Computed properties of RbNaZnS2 (C2/c)

The starting structure is a calculated one, made by putting other elements into a structure from the Materials Project or the Crystallography Open Database and relaxing it with the learned potential PET-OMat.

How was it computed?
We optimised the atoms and lattice with plane-wave HSE06 in our DFT code, keeping the symmetry. We then ran r2SCAN+SOC (our DFT code) and the hybrid HISS+SOC (our DFT code) on the result. For comparison we relaxed it with r2SCAN (our DFT code).

Computing times, on virtual CPUs of a shared AMD EPYC server
Method | k-points | One run
HSE06 (our DFT code) | 4×4×5 | 82 s on 2 CPUs
r2SCAN (our DFT code) | 4×4×5 | 57 s on 1 CPU
MS1 (VASP) | 4×4×5 | not given
r2SCAN+SOC (our DFT code) | 4×4×5 | 46 s on 2 CPUs
HISS+SOC (our DFT code) | 2×2×3 | 2.8 min on 2 CPUs
One run is the wall time to compute the 10-atom cell from scratch, at fixed geometry with those k-points, plus any analysis of its bands, orbitals and charges, which differs between methods. Semilocal runs correct the energies, forces and stresses of HISS+SOC (our DFT code) for a coarse k-mesh, and a single run's time leaves them out.

The formation energy's elemental references include the S8 molecule. HISS is a doubly range-separated hybrid on PBE, with exact exchange only at middle range.

What does the calculation predict?
Property | HSE06 | r2SCAN | r2SCAN+SOC | HISS+SOC
Band gap (eV) | 3.41 | 2.94 | 2.89 | 3.87
Formation energy (eV/atom) | −1.140 | −1.225 | n/a | n/a
Volume per atom (Å³) | 25.76 | 25.39 | n/a | n/a
Harmonic-mean electron mass (m_e) | n/a | 0.284 | 0.285 | 0.291
Harmonic-mean hole mass (m_e) | n/a | 0.99 | 1.01 | 1.01

In HSE06 the gap is direct.

What is known of its stability?
At 0 K, PBEsol in our DFT code finds almost no stiffness against one strain.

Where are the atoms?
Monoclinic, C2/c (No. 15), with a = 8.184 Å, b = 11.722 Å, c = 6.471 Å, β = 123.9°
Na 4e (0, 0.2385, 1/4)
S 8f (0.317, 0.1065, 0.371)
Zn 4e (0, 0.5048, 1/4)
Rb 4e (0, 0.1196, 3/4)